Crystal record: MnCrFe8B4Si2 (I4/m)

This crystal was derived from MnFe4B2Si (I4/mcm) by replacing 50% of the Mn by Cr in an ordered pattern.

How was it computed?
We optimised the atoms and lattice with plane-wave PBEsol in GPAW, keeping the symmetry. We then ran TPSS (VASP) and LDA (VASP) on the result. For comparison we relaxed it with the machine-learned potential PET-OMat-S.

Computing times, on virtual CPUs of a shared server
Method | k-points | One run
PBEsol (GPAW) | 8×8×8 | 8.4 min on 8 CPUs
LDA (VASP) | 8×8×8 | not given
TPSS (VASP) | 8×8×8 | not given
PET-OMat-S | n/a | under 1 s on 1 CPU
One run is the wall time to compute the 16-atom cell from scratch, at fixed geometry with those k-points, plus any analysis of its bands, orbitals and charges, which differs between methods.

The density of states is a broadened average over interpolated bands, and can be 20% or more from the value at the Fermi level itself. The formation energy's elemental references include antiferromagnetic fcc Mn. The spins were started parallel, and another order may lie lower.

Where are the atoms?
data_MnCrFe8B4Si2
_symmetry_space_group_name_H-M 'I4/m'
_symmetry_Int_Tables_number 87
_cell_length_a 5.497
_cell_length_b 5.497
_cell_length_c 10.1
_cell_angle_alpha 90
_cell_angle_beta 90
_cell_angle_gamma 90
loop_
_atom_site_label
_atom_site_fract_x
_atom_site_fract_y
_atom_site_fract_z
B1 0.1198 0.3787 0
Si1 0 0 0.2492
Cr1 0 0 0.5
Mn1 0 0 0
Fe1 0.3338 0.1681 0.136

What does the calculation predict?
Formation energy (eV/atom): PET-OMat-S gives −0.352
Spin moment per atom (μB): PBEsol gives 0.85, TPSS gives 0.93, LDA gives 0.67
Volume per atom (Å³): PBEsol gives 9.54, PET-OMat-S gives 9.77
Bulk modulus (GPa): PET-OMat-S gives 192
Density of states within 0.4 eV of E_F (states/eV per atom): PBEsol gives 0.94, TPSS gives 0.80, LDA gives 1.10

It has no band gap in PBEsol, and the states at the Fermi level are mainly Fe d.

What is known of its stability?
At 0 K, PET-OMat-S finds no imaginary vibration at the zone centre.